Relaxed structures: Sr3CaO4

In Sr3CaO4, one O atom in 16 (next to 2 Ca and 4 Sr) was replaced by P or S. All runs used one cell of 32 atoms, in which the atoms and the lattice relaxed.

Sr3CaO4 (Cmmm), relaxed in HSE06:
{"group": "Cmmm", "cell": {"a": 7.174, "b": 10.137, "c": 3.585}, "sites": [["Ca", "2b", 0, 0.5, 0], ["O", "4h", 0.2415, 0.5, 0.5], ["O", "4i", 0, 0.2548, 0], ["Sr", "2a", 0, 0, 0], ["Sr", "4f", 0.25, 0.25, 0.5]]}

Sr3CaO4 (Cmmm), relaxed in r2SCAN+rVV10:
{"group": "Cmmm", "cell": {"a": 7.154, "b": 10.109, "c": 3.574}, "sites": [["Ca", "2b", 0, 0.5, 0], ["O", "4h", 0.2409, 0.5, 0.5], ["O", "4i", 0, 0.2551, 0], ["Sr", "2a", 0, 0, 0], ["Sr", "4f", 0.25, 0.25, 0.5]]}

P substituting for O (next to 2 Ca and 4 Sr) in Sr3CaO4 (Cmmm), 1 in 16, spin-polarized, relaxed in HSE06:
{"group": "Imm2", "cell": {"a": 10.256, "b": 14.563, "c": 7.295}, "sites": [["Ca", "4d", 0, 0.141, 0.4855], ["Ca", "4d", 0, 0.3759, 0.5084], ["O", "2a", 0, 0, 0.2418], ["O", "2b", 0, 0.5, 0.2589], ["O", "2b", 0, 0.5, 0.7426], ["O", "4d", 0, 0.2555, 0.2602], ["O", "4d", 0, 0.2561, 0.7366], ["O", "8e", 0.2428, 0.3743, 0.503], ["O", "8e", 0.2489, 0.128, 0.496], ["P", "2a", 0, 0, 0.7289], ["Sr", "4c", 0.2319, 0.5, 0.257], ["Sr", "4c", 0.2449, 0, 0.2546], ["Sr", "4d", 0, 0.1322, 0.0208], ["Sr", "4d", 0, 0.3751, 0.9931], ["Sr", "8e", 0.2454, 0.2464, 0.7498]]}

P substituting for O (next to 2 Ca and 4 Sr) in Sr3CaO4 (Cmmm), 1 in 16, spin-polarized, relaxed in PBEsol:
{"group": "Imm2", "cell": {"a": 10.222, "b": 14.48, "c": 7.217}, "sites": [["Ca", "4d", 0, 0.1417, 0.4874], ["Ca", "4d", 0, 0.3762, 0.5085], ["O", "2a", 0, 0, 0.2431], ["O", "2b", 0, 0.5, 0.259], ["O", "2b", 0, 0.5, 0.7418], ["O", "4d", 0, 0.2556, 0.7367], ["O", "4d", 0, 0.2556, 0.2604], ["O", "8e", 0.2424, 0.3741, 0.5038], ["O", "8e", 0.2494, 0.1281, 0.4954], ["P", "2a", 0, 0, 0.7288], ["Sr", "4c", 0.2319, 0.5, 0.2566], ["Sr", "4c", 0.2446, 0, 0.2546], ["Sr", "4d", 0, 0.1331, 0.0182], ["Sr", "4d", 0, 0.3755, 0.9931], ["Sr", "8e", 0.2458, 0.2464, 0.7499]]}

P substituting for O (next to 2 Ca and 4 Sr) in Sr3CaO4 (Cmmm), 1 in 16, spin-polarized, relaxed in r2SCAN:
{"group": "Imm2", "cell": {"a": 10.262, "b": 14.571, "c": 7.3}, "sites": [["Ca", "4d", 0, 0.1407, 0.4852], ["Ca", "4d", 0, 0.3759, 0.5082], ["O", "2a", 0, 0, 0.2426], ["O", "2b", 0, 0.5, 0.2591], ["O", "2b", 0, 0.5, 0.742], ["O", "4d", 0, 0.2561, 0.7365], ["O", "4d", 0, 0.2562, 0.2608], ["O", "8e", 0.2427, 0.3743, 0.5033], ["O", "8e", 0.2485, 0.1279, 0.496], ["P", "2a", 0, 0, 0.7289], ["Sr", "4c", 0.2321, 0.5, 0.2566], ["Sr", "4c", 0.2451, 0, 0.2542], ["Sr", "4d", 0, 0.1325, 0.0207], ["Sr", "4d", 0, 0.3753, 0.9932], ["Sr", "8e", 0.2455, 0.2464, 0.7499]]}

P substituting for O (next to 2 Ca and 4 Sr) in Sr3CaO4 (Cmmm), 1 in 16, spin-polarized, relaxed in r2SCAN+rVV10:
{"group": "Imm2", "cell": {"a": 10.225, "b": 14.512, "c": 7.272}, "sites": [["Ca", "4d", 0, 0.1404, 0.4847], ["Ca", "4d", 0, 0.3759, 0.5078], ["O", "2a", 0, 0, 0.244], ["O", "2b", 0, 0.5, 0.2595], ["O", "2b", 0, 0.5, 0.7417], ["O", "4d", 0, 0.2559, 0.7369], ["O", "4d", 0, 0.2567, 0.261], ["O", "8e", 0.2428, 0.3742, 0.5034], ["O", "8e", 0.2482, 0.1277, 0.4959], ["P", "2a", 0, 0, 0.7296], ["Sr", "4c", 0.2323, 0.5, 0.2561], ["Sr", "4c", 0.2452, 0, 0.2538], ["Sr", "4d", 0, 0.1329, 0.0208], ["Sr", "4d", 0, 0.3754, 0.9932], ["Sr", "8e", 0.2455, 0.2464, 0.7499]]}

S substituting for O (next to 2 Ca and 4 Sr) in Sr3CaO4 (Cmmm), 1 in 16, relaxed in HSE06:
{"group": "Imm2", "cell": {"a": 10.305, "b": 14.477, "c": 7.253}, "sites": [["Ca", "4d", 0, 0.1365, 0.4871], ["Ca", "4d", 0, 0.3752, 0.5061], ["O", "2a", 0, 0, 0.2496], ["O", "2b", 0, 0.5, 0.2586], ["O", "2b", 0, 0.5, 0.7418], ["O", "4d", 0, 0.2527, 0.7383], ["O", "4d", 0, 0.2534, 0.2609], ["O", "8e", 0.2429, 0.3741, 0.5032], ["O", "8e", 0.2497, 0.1274, 0.4958], ["S", "2a", 0, 0, 0.7352], ["Sr", "4c", 0.233, 0.5, 0.2541], ["Sr", "4c", 0.247, 0, 0.2525], ["Sr", "4d", 0, 0.1316, 0.017], ["Sr", "4d", 0, 0.3751, 0.9942], ["Sr", "8e", 0.2461, 0.2471, 0.7496]]}

S substituting for O (next to 2 Ca and 4 Sr) in Sr3CaO4 (Cmmm), 1 in 16, relaxed in PBEsol:
{"group": "Imm2", "cell": {"a": 10.237, "b": 14.384, "c": 7.205}, "sites": [["Ca", "4d", 0, 0.1246, 0.4941], ["Ca", "4d", 0, 0.3634, 0.5127], ["O", "2a", 0, 0, 0.2586], ["O", "2a", 0, 0, 0.7413], ["O", "2b", 0, 0.5, 0.7506], ["O", "4d", 0, 0.246, 0.7388], ["O", "4d", 0, 0.2473, 0.262], ["O", "8e", 0.2431, 0.1258, 0.4968], ["O", "8e", 0.2492, 0.3727, 0.5041], ["S", "2b", 0, 0.5, 0.2655], ["Sr", "4c", 0.2334, 0, 0.7459], ["Sr", "4c", 0.2468, 0.5, 0.7474], ["Sr", "4d", 0, 0.1248, 0.0055], ["Sr", "4d", 0, 0.3684, 0.9832], ["Sr", "8e", 0.2463, 0.2529, 0.2503]]}

S substituting for O (next to 2 Ca and 4 Sr) in Sr3CaO4 (Cmmm), 1 in 16, relaxed in r2SCAN:
{"group": "Imm2", "cell": {"a": 10.312, "b": 14.487, "c": 7.259}, "sites": [["Ca", "4d", 0, 0.1365, 0.4871], ["Ca", "4d", 0, 0.3753, 0.5059], ["O", "2a", 0, 0, 0.2501], ["O", "2b", 0, 0.5, 0.259], ["O", "2b", 0, 0.5, 0.7412], ["O", "4d", 0, 0.2527, 0.738], ["O", "4d", 0, 0.2539, 0.2614], ["O", "8e", 0.2428, 0.3741, 0.5032], ["O", "8e", 0.2492, 0.1273, 0.4958], ["S", "2a", 0, 0, 0.7349], ["Sr", "4c", 0.2331, 0.5, 0.2539], ["Sr", "4c", 0.247, 0, 0.2523], ["Sr", "4d", 0, 0.1318, 0.017], ["Sr", "4d", 0, 0.3752, 0.9944], ["Sr", "8e", 0.2462, 0.2471, 0.7497]]}

S substituting for O (next to 2 Ca and 4 Sr) in Sr3CaO4 (Cmmm), 1 in 16, relaxed in r2SCAN+rVV10:
{"group": "Imm2", "cell": {"a": 10.273, "b": 14.432, "c": 7.232}, "sites": [["Ca", "4d", 0, 0.1246, 0.4943], ["Ca", "4d", 0, 0.3637, 0.5132], ["O", "2a", 0, 0, 0.259], ["O", "2a", 0, 0, 0.7407], ["O", "2b", 0, 0.5, 0.7491], ["O", "4d", 0, 0.2456, 0.7385], ["O", "4d", 0, 0.2474, 0.2618], ["O", "8e", 0.2429, 0.1259, 0.4967], ["O", "8e", 0.2489, 0.3728, 0.5043], ["S", "2b", 0, 0.5, 0.2648], ["Sr", "4c", 0.2332, 0, 0.7463], ["Sr", "4c", 0.247, 0.5, 0.7479], ["Sr", "4d", 0, 0.1247, 0.0056], ["Sr", "4d", 0, 0.368, 0.983], ["Sr", "8e", 0.2462, 0.2529, 0.2503]]}
